BeZn3SeTe3 (Amm2)

The starting structure is that of ZnTe (F-43m), with 1/4 of the Te replaced by Se and 1/4 of the Zn replaced by Be in one ordered arrangement.

How was it computed?
r2SCAN: meta-GGA DFT (our DFT code), gave the structure
HSE06: hybrid DFT (our DFT code), at the r2SCAN geometry
PBEsol: plane-wave DFT (our DFT code), relaxed for itself

Computing times, on virtual CPUs of a shared AMD EPYC server
Method | k-points | One run
r2SCAN (our DFT code) | 7×4×4 | 74 s on 1 CPU
PBEsol (our DFT code) | 7×4×4 | 43 s on 1 CPU
MS2 (GPAW) | 7×4×4 | not given
mBEEF (VASP) | 7×4×4 | not given
HSE06 (our DFT code) | 4×2×2 | 64 s on 1 CPU
DD-RSH-CAM (VASP) | 4×2×2 | not given
One run is the wall time to compute the 8-atom cell from scratch, at fixed geometry with those k-points, plus any analysis of its bands, orbitals and charges, which differs between methods. One run of DD-RSH-CAM (VASP) leaves out the run for its permittivity.

Spin-orbit coupling is left out of the properties listed below, though the crystal holds Te.

Where are the atoms?
{"space_group": "Amm2 (No. 38)", "abc_angstrom": [4.163, 8.327, 11.79], "angles": [90, 90, 90], "sites": [["Be", "2b", 0.5, 0, 0.2504], ["Zn", "4d", 0, 0.2589, 0.0046], ["Zn", "2b", 0.5, 0, 0.7414], ["Se", "2a", 0, 0, 0.6256], ["Te", "4e", 0.5, 0.2399, 0.3694], ["Te", "2a", 0, 0, 0.1345]]}

Be has 4 Te at 2.44 to 2.49 Å.

What does the calculation predict?
Property | r2SCAN | HSE06 | PBEsol
Band gap (eV) | 1.63 | 2.11 | 1.12
Formation energy (eV/atom) | −0.599 | n/a | −0.445
Volume per atom (Å³) | 25.54 | n/a | 24.96
Mean static permittivity | 9.8 | n/a | n/a
Bulk modulus (GPa) | n/a | n/a | 56
Harmonic-mean electron mass (m_e) | 0.153 | n/a | 0.119

In r2SCAN the gap is direct; the valence edge is mainly Te p.

What is known of its stability?
At 0 K, r2SCAN finds no imaginary vibration at the zone centre.